Relaxed structures: WMoPt2

The crystal structure of WMoPt2 was changed from Pmm2 to I4/mmm or P4/mmm. The composition was held, and the atoms and the lattice relaxed within each structure's symmetry.

WMoPt2 (Pmm2), relaxed in OFR2 (VASP):
{"group": "Pmm2", "cell": {"a": 2.728, "b": 4.469, "c": 4.938}, "sites": [["Mo", "1b", 0, 0.5, 0.327], ["Pt", "1c", 0.5, 0, 0.4994], ["Pt", "1d", 0.5, 0.5, 0.8259], ["W", "1a", 0, 0, 0.001]]}

WMoPt2 (P4/mmm), relaxed in OFR2 (VASP):
{"group": "P4/mmm", "cell": {"a": 3.83, "c": 4.111}, "sites": [["Mo", "1c", 0.5, 0.5, 0], ["Pt", "2e", 0, 0.5, 0.5], ["W", "1a", 0, 0, 0]]}
